Computed properties of Ru3PtO8 (Cmmm)

The starting structure is that of RuO2 (P4_2/mnm), with 1/4 of the Ru replaced by Pt in one ordered arrangement.

VASP relaxed the cell in PBEsol, with PBE PAW potentials (O, Ru_pv, Pt), a 520 eV cutoff, Gaussian smearing of 0.1 eV. A copy was also relaxed with the machine-learned potential SevenNet-l3i5 and TPSS (VASP).

Computing times, on virtual CPUs of a shared server
Method | k-points | One run
PBEsol (VASP) | 7×7×5 | 2.8 min on 1 CPU
TPSS (VASP) | 7×7×5 | 3 min on 2 CPUs
SevenNet-l3i5 | n/a | 1.1 s on 1 CPU
One run is the wall time to compute the 12-atom cell from scratch, at fixed geometry with those k-points, plus any analysis of its bands, orbitals and charges, which differs between methods.

The density of states is a broadened average over interpolated bands, and can be 20% or more from the value at the Fermi level itself. The k-mesh alone can make changes of about 3% in the density of states, so its trend here is hardly resolved. A review of the runs doubts the density of states, as the average over energy may be far from the value at the Fermi level itself, and can even change the other way.

The crystal is orthorhombic (Cmmm). Its primitive cell in POSCAR format:
Ru3PtO8
1.0
3.1771 -3.1628 0
3.1771 3.1628 0
0 0 6.2264
O Ru Pt
8 3 1
Direct
0.8051 0.8051 0
0.1949 0.1949 0
0.3041 0.6959 0.7554
0.6959 0.3041 0.7554
0.8132 0.8132 0.5
0.1868 0.1868 0.5
0.3041 0.6959 0.2446
0.6959 0.3041 0.2446
0.5 0.5 0
0 0 0.7515
0 0 0.2485
0.5 0.5 0.5

Property | PBEsol | SevenNet-l3i5 | TPSS
Formation energy (eV/atom) | −1.030 | −0.900 | −0.898
Bulk modulus (GPa) | 278 | 243 | n/a
Density of states within 0.4 eV of E_F (states/eV per atom) | 0.51 | n/a | 0.50
Shear modulus (GPa) | 98 | 86 | n/a

At 0 K, PBEsol finds no imaginary vibration at the zone centre.